Relaxed structures: HfVS4

Biaxial strain was applied to a sheet of HfVS4 in its plane. Positive strain is tensile. Only the atoms relaxed in the strained cells.

A sheet of HfVS4, +1% biaxial strain in its plane, spin-polarized, relaxed in PBEsol (GPAW):
6
Lattice="5.9619 0 0 0 3.4347 0 0 0 15.9673" pbc="T T F"
S 1.896 0 6.515
S 5.069 1.717 6.579
V 0 0 7.984
Hf 2.981 1.717 7.984
S 0.893 1.717 9.389
S 4.066 0 9.453

A sheet of HfVS4, +2% biaxial strain in its plane, spin-polarized, relaxed in PBEsol (GPAW):
6
Lattice="6.0209 0 0 0 3.4687 0 0 0 15.9673" pbc="T T F"
S 1.916 0 6.531
S 5.119 1.734 6.594
V 0 0 7.984
Hf 3.01 1.734 7.984
S 4.105 0 9.437
S 0.902 1.734 9.373

A sheet of HfVS4, +4% biaxial strain in its plane, spin-polarized, relaxed in PBEsol (GPAW):
6
Lattice="6.139 0 0 0 3.5367 0 0 0 15.9673" pbc="T T F"
S 1.956 0 6.563
S 5.219 1.768 6.626
V 0 0 7.984
Hf 3.069 1.768 7.984
S 0.92 1.768 9.342
S 4.183 0 9.404
